Relaxed structures: Pd9AgZn2

One point defect at a time was put into Pd9AgZn2: Zn vacancy; Pd vacancy (site 2 of 4). The perfect cell has 48 atoms. Its lattice was held, and the atoms relaxed.

A neutral Zn vacancy in Pd9AgZn2 (P4/mmm), 48-atom cell, relaxed in r2SCAN:
{"group": "I4mm", "cell": {"a": 7.836, "c": 23.148}, "sites": [["Ag", "2a", 0, 0, 0.2495], ["Ag", "2a", 0, 0, 0.7499], ["Ag", "4b", 0, 0.5, 0.2496], ["Pd", "8c", 0.2489, 0.2489, 0.5817], ["Pd", "8c", 0.2492, 0.2492, 0.4186], ["Pd", "8c", 0.2493, 0.2493, 0.7495], ["Pd", "8d", 0, 0.2481, 0.6623], ["Pd", "8d", 0, 0.2491, 0.5006], ["Pd", "8d", 0, 0.2499, 0.3366], ["Pd", "8d", 0, 0.2502, 0.8372], ["Pd", "8d", 0, 0.2504, 0.0006], ["Pd", "8d", 0, 0.2511, 0.1626], ["Zn", "2a", 0, 0, 0.0823], ["Zn", "2a", 0, 0, 0.4184], ["Zn", "2a", 0, 0, 0.9183], ["Zn", "4b", 0, 0.5, 0.0819], ["Zn", "4b", 0, 0.5, 0.4188]]}

A neutral Zn vacancy in Pd9AgZn2 (P4/mmm), 48-atom cell, relaxed in PBEsol:
{"group": "I4mm", "cell": {"a": 7.767, "c": 23.001}, "sites": [["Ag", "2a", 0, 0, 0.2499], ["Ag", "2a", 0, 0, 0.7495], ["Ag", "4b", 0, 0.5, 0.2495], ["Pd", "8c", 0.2486, 0.2486, 0.082], ["Pd", "8c", 0.2492, 0.2492, 0.9184], ["Pd", "8c", 0.2494, 0.2494, 0.2495], ["Pd", "8d", 0, 0.2479, 0.1627], ["Pd", "8d", 0, 0.2485, 0.0007], ["Pd", "8d", 0, 0.2499, 0.8361], ["Pd", "8d", 0, 0.2501, 0.3367], ["Pd", "8d", 0, 0.2507, 0.5006], ["Pd", "8d", 0, 0.2511, 0.6631], ["Zn", "2a", 0, 0, 0.4184], ["Zn", "2a", 0, 0, 0.5823], ["Zn", "2a", 0, 0, 0.9184], ["Zn", "4b", 0, 0.5, 0.082], ["Zn", "4b", 0, 0.5, 0.4188]]}

A neutral Pd vacancy (site 2 of 4) in Pd9AgZn2 (P4/mmm), 48-atom cell, relaxed in r2SCAN:
{"group": "Immm", "cell": {"a": 7.836, "b": 7.836, "c": 23.148}, "sites": [["Ag", "8m", 0.2487, 0.5, 0.2494], ["Pd", "2b", 0, 0.5, 0.5], ["Pd", "2c", 0, 0, 0.5], ["Pd", "2d", 0, 0.5, 0], ["Pd", "4i", 0, 0, 0.1642], ["Pd", "4i", 0, 0, 0.3373], ["Pd", "4j", 0, 0.5, 0.1603], ["Pd", "4j", 0, 0.5, 0.3371], ["Pd", "8l", 0, 0.2362, 0.0791], ["Pd", "8l", 0, 0.2494, 0.4189], ["Pd", "8l", 0, 0.2501, 0.2503], ["Pd", "8n", 0.2468, 0.2425, 0], ["Pd", "16o", 0.2482, 0.2501, 0.1621], ["Zn", "8m", 0.2485, 0.5, 0.0808], ["Zn", "8m", 0.2499, 0.5, 0.4182]]}

A neutral Pd vacancy (site 2 of 4) in Pd9AgZn2 (P4/mmm), 48-atom cell, relaxed in PBEsol:
{"group": "Immm", "cell": {"a": 7.767, "b": 7.767, "c": 23.001}, "sites": [["Ag", "8m", 0.2491, 0, 0.2496], ["Pd", "2a", 0, 0, 0], ["Pd", "2b", 0, 0.5, 0.5], ["Pd", "2c", 0, 0, 0.5], ["Pd", "4i", 0, 0, 0.1614], ["Pd", "4i", 0, 0, 0.3366], ["Pd", "4j", 0, 0.5, 0.1642], ["Pd", "4j", 0, 0.5, 0.3367], ["Pd", "8l", 0, 0.2498, 0.2502], ["Pd", "8l", 0, 0.2503, 0.4185], ["Pd", "8l", 0, 0.2616, 0.0796], ["Pd", "8n", 0.2471, 0.2565, 0], ["Pd", "16o", 0.2485, 0.2501, 0.1627], ["Zn", "8m", 0.2487, 0, 0.081], ["Zn", "8m", 0.2495, 0.5, 0.0816]]}
